Relaxed structures: Pt2Cu

Films of Pt2Cu with (100) faces were cut to different thicknesses. Each has the bulk's composition, and bare surfaces. The in-plane lattice was held at the bulk's, and all atoms relaxed.

The (100) surface of Pt2Cu (Cmcm), 3.8 Å film, relaxed in r2SCAN:
12
Lattice="11.5674 0 0 0 3.8825 0 0 0 14.883" pbc="T T F"
Cu 1.317 0.971 6.194
Cu 10.251 2.912 6.194
Pt 8.462 0.971 6.524
Pt 3.106 2.912 6.524
Pt 4.951 0.971 7.026
Pt 6.616 2.912 7.026
Pt 10.735 0.971 7.857
Pt 0.833 2.912 7.857
Pt 2.678 0.971 8.359
Pt 8.89 2.912 8.359
Cu 7.101 0.971 8.689
Cu 4.467 2.912 8.689

The (100) surface of Pt2Cu (Cmcm), 3.8 Å film, relaxed in PBEsol:
12
Lattice="11.4744 0 0 0 3.8661 0 0 0 14.883" pbc="T T F"
Cu 1.212 0.967 6.261
Cu 10.262 2.9 6.261
Pt 8.423 0.967 6.535
Pt 3.051 2.9 6.535
Pt 4.896 0.967 6.93
Pt 6.578 2.9 6.93
Pt 10.634 0.967 7.953
Pt 0.841 2.9 7.953
Pt 2.686 0.967 8.348
Pt 8.788 2.9 8.348
Cu 6.949 0.967 8.622
Cu 4.525 2.9 8.622

The (100) surface of Pt2Cu (Cmcm), 5.6 Å film, relaxed in r2SCAN:
18
Lattice="11.5674 0 0 0 3.8825 0 0 0 16.766" pbc="T T F"
Pt 4.893 0.971 6.497
Pt 8.583 0.971 6.531
Pt 2.984 2.912 6.531
Pt 6.675 2.912 6.497
Cu 1.028 0.971 6.631
Cu 10.54 2.912 6.631
Pt 2.94 0.971 8.383
Cu 6.677 0.971 8.383
Pt 10.629 0.971 8.383
Pt 0.938 2.912 8.383
Cu 4.89 2.912 8.383
Pt 8.627 2.912 8.383
Cu 1.028 0.971 10.135
Cu 10.54 2.912 10.135
Pt 8.583 0.971 10.235
Pt 2.984 2.912 10.235
Pt 4.893 0.971 10.269
Pt 6.675 2.912 10.269

The (100) surface of Pt2Cu (Cmcm), 5.6 Å film, relaxed in PBEsol:
18
Lattice="11.4744 0 0 0 3.8661 0 0 0 16.766" pbc="T T F"
Pt 4.844 0.967 6.511
Pt 8.523 0.967 6.537
Pt 2.951 2.9 6.537
Pt 6.63 2.9 6.511
Cu 1.01 0.967 6.625
Cu 10.465 2.9 6.625
Pt 2.911 0.967 8.383
Cu 6.629 0.967 8.383
Pt 10.54 0.967 8.383
Pt 0.934 2.9 8.383
Cu 4.845 2.9 8.383
Pt 8.563 2.9 8.383
Cu 1.01 0.967 10.141
Cu 10.465 2.9 10.141
Pt 8.523 0.967 10.229
Pt 2.951 2.9 10.229
Pt 4.844 0.967 10.255
Pt 6.63 2.9 10.255

The (100) surface of Pt2Cu (Cmcm), 7.5 Å film, relaxed in r2SCAN:
24
Lattice="11.5674 0 0 0 3.8825 0 0 0 18.649" pbc="T T F"
Cu 1.093 0.971 6.513
Pt 8.516 0.971 6.534
Pt 3.052 2.912 6.534
Cu 10.474 2.912 6.513
Pt 4.911 0.971 6.598
Pt 6.656 2.912 6.598
Pt 10.647 0.971 8.23
Pt 0.921 2.912 8.23
Pt 2.893 0.971 8.387
Pt 8.674 2.912 8.387
Cu 6.696 0.971 8.5
Cu 4.871 2.912 8.5
Cu 0.913 0.971 10.149
Cu 10.655 2.912 10.149
Pt 8.677 0.971 10.262
Pt 2.891 2.912 10.262
Pt 4.863 0.971 10.419
Pt 6.704 2.912 10.419
Pt 2.732 0.971 12.115
Cu 6.877 0.971 12.136
Pt 10.695 0.971 12.051
Pt 0.872 2.912 12.051
Cu 4.691 2.912 12.136
Pt 8.835 2.912 12.115

The (100) surface of Pt2Cu (Cmcm), 7.5 Å film, relaxed in PBEsol:
24
Lattice="11.4744 0 0 0 3.8661 0 0 0 18.649" pbc="T T F"
Cu 1.065 0.967 6.529
Pt 8.457 0.967 6.543
Pt 3.017 2.9 6.543
Cu 10.409 2.9 6.529
Pt 4.866 0.967 6.598
Pt 6.609 2.9 6.598
Pt 10.555 0.967 8.253
Pt 0.919 2.9 8.253
Pt 2.871 0.967 8.389
Pt 8.603 2.9 8.389
Cu 6.645 0.967 8.491
Cu 4.829 2.9 8.491
Cu 0.908 0.967 10.158
Cu 10.566 2.9 10.158
Pt 8.608 0.967 10.26
Pt 2.866 2.9 10.26
Pt 4.818 0.967 10.396
Pt 6.656 2.9 10.396
Pt 2.72 0.967 12.106
Cu 6.802 0.967 12.12
Pt 10.603 0.967 12.051
Pt 0.871 2.9 12.051
Cu 4.672 2.9 12.12
Pt 8.754 2.9 12.106
